Relaxed structures: Nb3V8Al

In Nb3V8Al, one V atom in 24 (site 2 of 4) was replaced by Ti, Ta or W. All runs used one cell of 36 atoms, in which the atoms and the lattice relaxed.

Nb3V8Al (P3m1), relaxed in r2SCAN:
{"group": "P3m1", "cell": {"a": 5.011, "c": 8.188}, "sites": [["Al", "1c", "2/3", "1/3", 0.8741], ["Nb", "1a", 0, 0, 0.0003], ["Nb", "1a", 0, 0, 0.3745], ["Nb", "1c", "2/3", "1/3", 0.4998], ["V", "1b", "1/3", "2/3", 0.4394], ["V", "1b", "1/3", "2/3", 0.9407], ["V", "3d", 0.1633, 0.3266, 0.6868], ["V", "3d", 0.5019, 0.0039, 0.1857]]}

Nb3V8Al (P3m1), relaxed in PBEsol:
{"group": "P3m1", "cell": {"a": 4.972, "c": 8.121}, "sites": [["Al", "1c", "2/3", "1/3", 0.8732], ["Nb", "1a", 0, 0, 0.3746], ["Nb", "1a", 0, 0, 0.9998], ["Nb", "1c", "2/3", "1/3", 0.4993], ["V", "1b", "1/3", "2/3", 0.4393], ["V", "1b", "1/3", "2/3", 0.9402], ["V", "3d", 0.1631, 0.3262, 0.6874], ["V", "3d", 0.5024, 0.0048, 0.186]]}

Nb3V8Al (P3m1), relaxed in HSE06:
{"group": "P3m1", "cell": {"a": 5.003, "c": 8.12}, "sites": [["Al", "1c", "2/3", "1/3", 0.8751], ["Nb", "1a", 0, 0, 0.002], ["Nb", "1a", 0, 0, 0.374], ["Nb", "1c", "2/3", "1/3", 0.5002], ["V", "1b", "1/3", "2/3", 0.4405], ["V", "1b", "1/3", "2/3", 0.9423], ["V", "3d", 0.1639, 0.3277, 0.6855], ["V", "3d", 0.5003, 0.0006, 0.1853]]}

Ti substituting for V (site 2 of 4) in Nb3V8Al (P3m1), 1 in 24, relaxed in r2SCAN:
{"group": "P31m", "cell": {"a": 8.675, "c": 8.248}, "sites": [["Al", "3c", 0, 0.3355, 0.1259], ["Nb", "3c", 0, 0.3351, 0.5004], ["Nb", "3c", 0, 0.6643, 0.999], ["Nb", "3c", 0, 0.6646, 0.6254], ["Ti", "1a", 0, 0, 0.0603], ["V", "1a", 0, 0, 0.5618], ["V", "2b", "1/3", "2/3", 0.0589], ["V", "2b", "1/3", "2/3", 0.5608], ["V", "3c", 0, 0.1696, 0.8079], ["V", "3c", 0, 0.8283, 0.3202], ["V", "6d", 0.1637, 0.6673, 0.3131], ["V", "6d", 0.1653, 0.4978, 0.8141]]}

Ti substituting for V (site 2 of 4) in Nb3V8Al (P3m1), 1 in 24, relaxed in PBEsol:
{"group": "P31m", "cell": {"a": 8.61, "c": 8.174}, "sites": [["Al", "3c", 0, 0.3354, 0.1268], ["Nb", "3c", 0, 0.3348, 0.5007], ["Nb", "3c", 0, 0.664, 0.9993], ["Nb", "3c", 0, 0.6649, 0.6254], ["Ti", "1a", 0, 0, 0.0608], ["V", "1a", 0, 0, 0.5614], ["V", "2b", "1/3", "2/3", 0.0592], ["V", "2b", "1/3", "2/3", 0.561], ["V", "3c", 0, 0.17, 0.8085], ["V", "3c", 0, 0.8278, 0.3185], ["V", "6d", 0.1637, 0.6673, 0.3129], ["V", "6d", 0.1647, 0.4972, 0.8137]]}

Ta substituting for V (site 2 of 4) in Nb3V8Al (P3m1), 1 in 24, relaxed in r2SCAN:
{"group": "P31m", "cell": {"a": 8.705, "c": 8.222}, "sites": [["Al", "3c", 0, 0.3354, 0.1267], ["Nb", "3c", 0, 0.3347, 0.5007], ["Nb", "3c", 0, 0.6632, 0.9984], ["Nb", "3c", 0, 0.6641, 0.6253], ["Ta", "1a", 0, 0, 0.0621], ["V", "1a", 0, 0, 0.5615], ["V", "2b", "1/3", "2/3", 0.0588], ["V", "2b", "1/3", "2/3", 0.5606], ["V", "3c", 0, 0.1717, 0.8066], ["V", "3c", 0, 0.8258, 0.3212], ["V", "6d", 0.1639, 0.6659, 0.3128], ["V", "6d", 0.1661, 0.4975, 0.8141]]}

Ta substituting for V (site 2 of 4) in Nb3V8Al (P3m1), 1 in 24, relaxed in PBEsol:
{"group": "P31m", "cell": {"a": 8.635, "c": 8.162}, "sites": [["Al", "3c", 0, 0.3357, 0.1276], ["Nb", "3c", 0, 0.3346, 0.501], ["Nb", "3c", 0, 0.6631, 0.9987], ["Nb", "3c", 0, 0.6643, 0.6254], ["Ta", "1a", 0, 0, 0.0621], ["V", "1a", 0, 0, 0.5612], ["V", "2b", "1/3", "2/3", 0.0594], ["V", "2b", "1/3", "2/3", 0.5609], ["V", "3c", 0, 0.172, 0.8065], ["V", "3c", 0, 0.8254, 0.3203], ["V", "6d", 0.1638, 0.666, 0.3126], ["V", "6d", 0.1656, 0.4972, 0.8137]]}

Ta substituting for V (site 2 of 4) in Nb3V8Al (P3m1), 1 in 24, relaxed in HSE06:
{"group": "P31m", "cell": {"a": 8.682, "c": 8.167}, "sites": [["Al", "3c", 0, 0.3352, 0.1261], ["Nb", "3c", 0, 0.3356, 0.5014], ["Nb", "3c", 0, 0.6632, 0.6256], ["Nb", "3c", 0, 0.6643, 0.9971], ["Ta", "1a", 0, 0, 0.0604], ["V", "1a", 0, 0, 0.5632], ["V", "2b", "1/3", "2/3", 0.0576], ["V", "2b", "1/3", "2/3", 0.5588], ["V", "3c", 0, 0.1721, 0.8041], ["V", "3c", 0, 0.827, 0.3259], ["V", "6d", 0.1639, 0.6661, 0.3128], ["V", "6d", 0.168, 0.4989, 0.8145]]}

W substituting for V (site 2 of 4) in Nb3V8Al (P3m1), 1 in 24, relaxed in r2SCAN:
{"group": "P31m", "cell": {"a": 8.701, "c": 8.195}, "sites": [["Al", "3c", 0, 0.3341, 0.1267], ["Nb", "3c", 0, 0.3336, 0.5007], ["Nb", "3c", 0, 0.6653, 0.6254], ["Nb", "3c", 0, 0.6657, 0.9992], ["V", "1a", 0, 0, 0.5608], ["V", "2b", "1/3", "2/3", 0.0593], ["V", "2b", "1/3", "2/3", 0.5606], ["V", "3c", 0, 0.1712, 0.8101], ["V", "3c", 0, 0.8275, 0.317], ["V", "6d", 0.1635, 0.6655, 0.3128], ["V", "6d", 0.166, 0.4977, 0.8142], ["W", "1a", 0, 0, 0.0611]]}

W substituting for V (site 2 of 4) in Nb3V8Al (P3m1), 1 in 24, relaxed in PBEsol:
{"group": "P31m", "cell": {"a": 8.632, "c": 8.136}, "sites": [["Al", "3c", 0, 0.3343, 0.1275], ["Nb", "3c", 0, 0.3336, 0.5011], ["Nb", "3c", 0, 0.6653, 0.6254], ["Nb", "3c", 0, 0.6656, 0.9996], ["V", "1a", 0, 0, 0.5609], ["V", "2b", "1/3", "2/3", 0.0598], ["V", "2b", "1/3", "2/3", 0.5607], ["V", "3c", 0, 0.1716, 0.8097], ["V", "3c", 0, 0.8271, 0.3168], ["V", "6d", 0.1634, 0.6656, 0.3124], ["V", "6d", 0.1654, 0.4975, 0.8138], ["W", "1a", 0, 0, 0.0615]]}

W substituting for V (site 2 of 4) in Nb3V8Al (P3m1), 1 in 24, relaxed in HSE06:
{"group": "P31m", "cell": {"a": 8.677, "c": 8.143}, "sites": [["Al", "3c", 0, 0.3333, 0.1262], ["Nb", "3c", 0, 0.3345, 0.5012], ["Nb", "3c", 0, 0.6642, 0.6257], ["Nb", "3c", 0, 0.6672, 0.9977], ["V", "1a", 0, 0, 0.5616], ["V", "2b", "1/3", "2/3", 0.0579], ["V", "2b", "1/3", "2/3", 0.559], ["V", "3c", 0, 0.1714, 0.8075], ["V", "3c", 0, 0.829, 0.3213], ["V", "6d", 0.1637, 0.6657, 0.3131], ["V", "6d", 0.1678, 0.499, 0.8149], ["W", "1a", 0, 0, 0.0584]]}
